Tetragonal Ta4MoWCo2 from first principles

This crystal was built from Ta2MoCo (Fm-3m; itself made from Ta2MoRu by substitution) by making a 1 + 1 superlattice of Mo and W (001) planes.

How was it computed?
PBE: plane-wave DFT (VASP), gave the structure
PET-OMat-S: machine-learned potential, relaxed for itself

Computing times, on virtual CPUs of a shared server
Method | k-points | One run
PBE (VASP) | 9×9×6 | 3.8 min on 8 CPUs
PET-OMat-S | n/a | under 1 s on 1 CPU
One run is the wall time to compute the 8-atom cell from scratch, at fixed geometry with those k-points, plus any analysis of its bands, orbitals and charges, which differs between methods.

The density of states is a broadened average over interpolated bands, and can be 20% or more from the value at the Fermi level itself. The spins were started parallel, and another order may lie lower. The k-mesh alone can make changes of about 3% in the density of states, so its trend here is hardly resolved.

Where are the atoms?
The crystal is tetragonal (P4/mmm). Its primitive cell in extended XYZ format, in Å:
8
Lattice="0 -4.4715 0 -4.4715 0 0 0 0 -6.326" pbc="T T T"
Co 0 0 0
Co -2.236 -2.236 -3.163
W -2.236 -2.236 0
Mo 0 0 -3.163
Ta -2.236 0 -4.74
Ta 0 -2.236 -1.586
Ta 0 -2.236 -4.74
Ta -2.236 0 -1.586

What does the calculation predict?
Property | PBE | PET-OMat-S
Formation energy (eV/atom) | −0.108 | −0.097
Spin moment per atom (μB) | 0.25 | n/a
Volume per atom (Å³) | 15.81 | 15.77
Bulk modulus (GPa) | n/a | 203
Density of states within 0.4 eV of E_F (states/eV per atom) | 0.67 | n/a

It has no band gap in PBE, and the states at the Fermi level are mainly Ta d and Co d.

What is known of its stability?
At 0 K, PET-OMat-S finds no imaginary vibration in a supercell of 64 atoms.